Computed properties of MgCd6O7 (C2/m)

This crystal was derived from MgZn6O7 (C2/m; itself made from ZnO by substitution) by replacing Zn by Cd.

How was it computed?
Structure relaxed by PBEsol in the program VASP. Relaxed separately: the machine-learned potential MACE-MPA-0.

Computing times, on virtual CPUs of a shared server
Method | k-points | One run
PBEsol (VASP) | 10×10×5 | 2.2 min on 12 CPUs
MACE-MPA-0 | n/a | under 1 s on 1 CPU
One run is the wall time to compute the 14-atom cell from scratch, at fixed geometry with those k-points, plus any analysis of its bands, orbitals and charges, which differs between methods.

Where are the atoms?
The crystal is monoclinic (C2/m). Its primitive cell in POSCAR format:
MgCd6O7
1.0
-3.2724 0 0
1.6362 -7.1666 0.0001
0 3.0182 7.4901
O Mg Cd
7 1 6
Direct
0.1364 0.2729 0.4353
0.4362 0.8723 0.3089
0.713 0.426 0.1392
0 0 0
0.287 0.574 0.8608
0.5638 0.1277 0.6911
0.8636 0.7271 0.5647
0 0 0.5
0.2848 0.5696 0.3571
0.5715 0.143 0.2176
0.8603 0.7206 0.0817
0.1397 0.2794 0.9183
0.4285 0.857 0.7824
0.7152 0.4304 0.6429

Mg has 6 O at 2.20 Å; Cd has 6 O at 2.31 to 2.43 Å.

What does the calculation predict?
Property | Method and value
Formation energy (eV/atom) | PBEsol gives −1.299, MACE-MPA-0 gives −1.366
Volume per atom (Å³) | PBEsol gives 12.55, MACE-MPA-0 gives 13.06
Bulk modulus (GPa) | MACE-MPA-0 gives 123

It has no band gap in PBEsol.

What is known of its stability?
At 0 K, MACE-MPA-0 finds no imaginary vibration in a supercell of 56 atoms.